Computed properties of Ba4Au (Pm-3m)

This crystal was built from Ba4Pt (Pm-3m) by replacing Pt by Au.

How was it computed?
Structure relaxed by r2SCAN in our DFT code. Relaxed separately: the hybrid HSE06 (our DFT code).

Computing times, on virtual CPUs of a shared AMD EPYC server
Method | k-points | One run
r2SCAN (our DFT code) | 7×7×7 | 26 s on 1 CPU
r2SCAN+D3(BJ)-ATM (our DFT code) | 7×7×7 | 21 s on 1 CPU
HSE06 (our DFT code) | 6×6×6 | 33 s on 6 CPUs
One run is the wall time to compute the 5-atom cell from scratch, at fixed geometry with those k-points, plus any analysis of its bands, orbitals and charges, which differs between methods.

The plasma energy is the unscreened one, from the bands' slopes on the Fermi surface, which was sampled on a fine grid of its own, and not on the k-mesh. It is not the plasmon's energy, which is shifted by transitions between bands. Among metals that have been measured, Drude fits to optical data mostly come within 10% of such values for simple and noble metals. They are up to about 40% lower for transition metals and their compounds, and lower still for strongly correlated ones. Spin-orbit coupling can matter with Au: in tests on metals with 5d elements, it lowered the plasma energy by 5% typically and 17% at most. The product ρλ of resistivity and mean free path follows from the Fermi surface alone, which was sampled on a fine grid of its own, and not on the k-mesh. It assumes one mean free path λ for all electrons, and gives neither ρ nor λ by itself. The smaller it is, the less resistivity a thin film's or wire's surfaces add. As a guide to real films it is rough: among metals that have been measured, fits to resistivity against thickness match it for some, and are larger for most, at times tenfold. Spin-orbit coupling can matter with Au: in tests on W and Pt, it raised ρλ by 10 to 25%. HSE06 tends to make a metal's bands too wide and its moments too large, so a GGA is often nearer to measurement.

Where are the atoms?
The crystal is cubic (Pm-3m). Its primitive cell in extended XYZ format, in Å:
5
Lattice="6.5679 0 0 0 6.5679 0 0 0 6.5679" pbc="T T T"
Ba 0 0 0
Ba 0 3.284 3.284
Ba 3.284 0 3.284
Ba 3.284 3.284 0
Au 3.284 3.284 3.284

What does the calculation predict?
Property | r2SCAN | HSE06
Formation energy (eV/atom) | −0.339 | −0.315
Volume per atom (Å³) | 56.66 | 57.77
Drude plasma energy (mean over directions), in eV | 1.93 | n/a
Resistivity times mean free path, ρλ (mean over directions), in 10⁻¹⁶ Ω m² | 55.3 | n/a

It has no band gap in r2SCAN, and the states at the Fermi level are mainly Ba d and Ba s. It has none in HSE06 either. Local-orbital vdW-DF-C09 in the program SIESTA disagrees on the volume per atom, giving 49.08 Å³.

What is known of its stability?
At 0 K, r2SCAN finds no imaginary vibration in a supercell of 40 atoms, though the machine-learned potential SevenNet-0 finds a vibration that is very soft or unstable.